CeSb3O9 (Cmcm)

CeSb3O9 was derived from LaSb3O9 (P21/m) by replacing La by Ce.

Method
Structure relaxed by PBEsol in a DFT program. Relaxed separately: the machine-learned potential MACE-MPA-0.

Computing times, on virtual CPUs of a shared Intel Xeon (Granite Rapids) server
Method | k-points | One run
PBEsol | 7×7×3 | 1.9 min on 8 CPUs
MACE-MPA-0 | n/a | 1 s on 1 CPU
One run is the wall time to compute the 26-atom cell from scratch, at fixed geometry with those k-points, plus any analysis of its bands, orbitals and charges, which differs between methods.

The density of states is a broadened average over interpolated bands, and can be 20% or more from the value at the Fermi level itself. The orbitals' densities at the program's own Fermi level add up to more than the PBEsol density of states. Two such values in three are over 10% too low, and some by half. PBEsol often misses the gap of magnetic compounds like this one. Bulk CeSb3O9 was computed with parallel spins. At its relaxed geometry under PBEsol, one antiparallel start ends within 15 meV per magnetic atom, so the true order is left open.

Structure
data_CeSb3O9
_symmetry_space_group_name_H-M 'Cmcm'
_symmetry_Int_Tables_number 63
_cell_length_a 6.578
_cell_length_b 8.885
_cell_length_c 11.683
_cell_angle_alpha 90
_cell_angle_beta 90
_cell_angle_gamma 90
loop_
_atom_site_label
_atom_site_fract_x
_atom_site_fract_y
_atom_site_fract_z
O1 0.3059 0.3838 0.1017
O2 0 0.6049 0.0751
O3 0 0.4524 0.25
O4 0 0.1616 0.1198
Sb1 0 0.3766 0.0929
Sb2 0 0 0
Ce1 0 0.7443 0.25

Stability
At 0 K, MACE-MPA-0 finds no imaginary vibration at the zone centre.

Properties
Property | PBEsol | MACE-MPA-0
Formation energy (eV/atom) | −1.804 | −1.967
Spin moment per atom (μB) | 0.07 | n/a
Volume per atom (Å³) | 13.13 | 13.60
Bulk modulus (GPa) | n/a | 128
Density of states within 0.4 eV of E_F (states/eV per atom) | 0.37 | n/a

It has no band gap in PBEsol, and the states at the Fermi level are mainly Ce f.